Computed properties of Mg6Hg4SeSTe8 (Pm)

Mg6Hg4SeSTe8 was modelled from Cd3Hg2STe4 (R3m; itself made from CdTe by substitution) by replacing Cd by Mg, then replacing 50% of the S by Se in an ordered pattern.

Our DFT code relaxed the cell in HSE06, with our DFT code's soft PAW datasets, plane waves to 420 eV, Gaussian smearing of 0.02 eV. A copy was also relaxed with r2SCAN (our DFT code).

Computing times, on virtual CPUs of a shared AMD EPYC server
Method | k-points | One run
HSE06 (our DFT code) | 4×3×1 | 3 min on 4 CPUs
r2SCAN (our DFT code) | 4×3×1 | 1.9 min on 2 CPUs
TASK (VASP) | 4×3×1 | not given
LAK (VASP) | 4×3×1 | not given
M05 (VASP) | 3×2×1 | not given
One run is the wall time to compute the 20-atom cell from scratch, at fixed geometry with those k-points, plus any analysis of its bands, orbitals and charges, which differs between methods.

Spin-orbit coupling is left out of the properties listed below, though the crystal holds Hg and Te. The formation energy's elemental references include the S8 molecule.

Property | Method and value
Band gap (eV) | HSE06 gives 1.15, r2SCAN gives 0.77
Formation energy (eV/atom) | HSE06 gives −0.764, r2SCAN gives −0.749
Volume per atom (Å³) | HSE06 gives 32.53, r2SCAN gives 32.58
Harmonic-mean electron mass (m_e) | r2SCAN gives 0.094

In HSE06 the gap is direct in this ordered cell. M05 typically makes a semiconductor's gap 0.8 eV too wide. The hybrid M05 in the program VASP disagrees on the band gap, giving 2.41 eV. Local-orbital PBEsol in the program CP2K disagrees on the band gap, giving 0.20 eV.

At 0 K, PBEsol in our DFT code finds no imaginary vibration at the zone centre, though the machine-learned potential PET-OMAD-S finds a vibration that is very soft or unstable.

The crystal is monoclinic (Pm). Its primitive cell in fractional coordinates:
a, b, c = 4.531, 7.812, 18.556 Å; α, β, γ = 97.91°, 90°, 90°
Se 0 0.9474 0.8428
S 0.5 0.4479 0.8446
Mg 0.5 0.1157 0.8136
Mg 0 0.5928 0.8144
Mg 0 0.7983 0.4013
Mg 0.5 0.3016 0.3997
Mg 0.5 0.8972 0.1967
Mg 0 0.3987 0.1953
Te 0.5 0.0565 0.6608
Te 0 0.5514 0.6621
Te 0 0.1502 0.4494
Te 0.5 0.6508 0.4529
Te 0 0.7484 0.2485
Te 0.5 0.2491 0.2468
Te 0.5 0.8474 0.0443
Te 0 0.3496 0.0427
Hg 0 0.9963 0.9878
Hg 0.5 0.4966 0.9855
Hg 0 0.2008 0.6028
Hg 0.5 0.7033 0.6078